Relaxed structures: ScZnAlO4

One point defect at a time was put into strained ScZnAlO4: O vacancy (next to 3 Sc and 1 Zn); O vacancy (next to 1 Al and 3 Sc); O vacancy (next to 1 Al and 3 Zn). The perfect cell has 28 atoms. Its lattice was held, and the atoms relaxed.

ScZnAlO4 (R3m), under -3% of biaxial strain in the (0001) plane (on the ordered crystal's own axes), relaxed in PBEsol:
{"group": "R3m", "cell": {"a": 3.118, "c": 25.866}, "sites": [["Al", "3a", 0, 0, 0.214], ["O", "3a", 0, 0, 0.1404], ["O", "3a", 0, 0, 0.2879], ["O", "3a", 0, 0, 0.7031], ["O", "3a", 0, 0, 0.8818], ["Sc", "3a", 0, 0, 0.9949], ["Zn", "3a", 0, 0, 0.778]]}

A neutral O vacancy (next to 3 Sc and 1 Zn) in ScZnAlO4 (R3m), under -3% of biaxial strain in the (0001) plane (on the ordered crystal's own axes), 28-atom cell, relaxed in PBEsol:
{"group": "R3m", "cell": {"a": 6.235, "c": 25.866}, "sites": [["Al", "3a", 0, 0, 0.2875], ["Al", "9b", 0.0011, 0.5006, 0.287], ["O", "3a", 0, 0, 0.2113], ["O", "3a", 0, 0, 0.3597], ["O", "3a", 0, 0, 0.6132], ["O", "9b", 0.0097, 0.5048, 0.3595], ["O", "9b", 0.1669, 0.3337, 0.9507], ["O", "9b", 0.1669, 0.3339, 0.13], ["O", "9b", 0.1713, 0.3426, 0.5433], ["Sc", "3a", 0, 0, 0.5063], ["Sc", "9b", 0.1699, 0.3398, 0.8377], ["Zn", "3a", 0, 0, 0.7373], ["Zn", "9b", 0.0033, 0.5016, 0.721]]}

A neutral O vacancy (next to 1 Al and 3 Sc) in ScZnAlO4 (R3m), under -3% of biaxial strain in the (0001) plane (on the ordered crystal's own axes), 28-atom cell, relaxed in PBEsol:
{"group": "R3m", "cell": {"a": 6.235, "c": 25.866}, "sites": [["Al", "3a", 0, 0, 0.7862], ["Al", "9b", 0.001, 0.5005, 0.7857], ["O", "3a", 0, 0, 0.1186], ["O", "3a", 0, 0, 0.2968], ["O", "3a", 0, 0, 0.8595], ["O", "9b", 0.0026, 0.5013, 0.7122], ["O", "9b", 0.0036, 0.5018, 0.2977], ["O", "9b", 0.1675, 0.3349, 0.4496], ["O", "9b", 0.1676, 0.3353, 0.1924], ["Sc", "3a", 0, 0, 0.0042], ["Sc", "9b", 0.0008, 0.5004, 0.0066], ["Zn", "3a", 0, 0, 0.2218], ["Zn", "9b", 0.001, 0.5005, 0.2227]]}

A neutral O vacancy (next to 1 Al and 3 Zn) in ScZnAlO4 (R3m), under -3% of biaxial strain in the (0001) plane (on the ordered crystal's own axes), 28-atom cell, relaxed in PBEsol:
{"group": "R3m", "cell": {"a": 6.235, "c": 25.866}, "sites": [["Al", "3a", 0, 0, 0.7753], ["Al", "9b", 0.1674, 0.3348, 0.1216], ["O", "3a", 0, 0, 0.1187], ["O", "3a", 0, 0, 0.295], ["O", "3a", 0, 0, 0.7079], ["O", "9b", 0.1703, 0.3407, 0.6312], ["O", "9b", 0.1712, 0.3425, 0.1947], ["O", "9b", 0.1719, 0.3437, 0.0475], ["O", "9b", 0.1733, 0.3465, 0.4553], ["Sc", "3a", 0, 0, 0.0101], ["Sc", "9b", 0.0024, 0.5012, 0.0011], ["Zn", "3a", 0, 0, 0.2196], ["Zn", "9b", 0.1919, 0.3838, 0.5531]]}
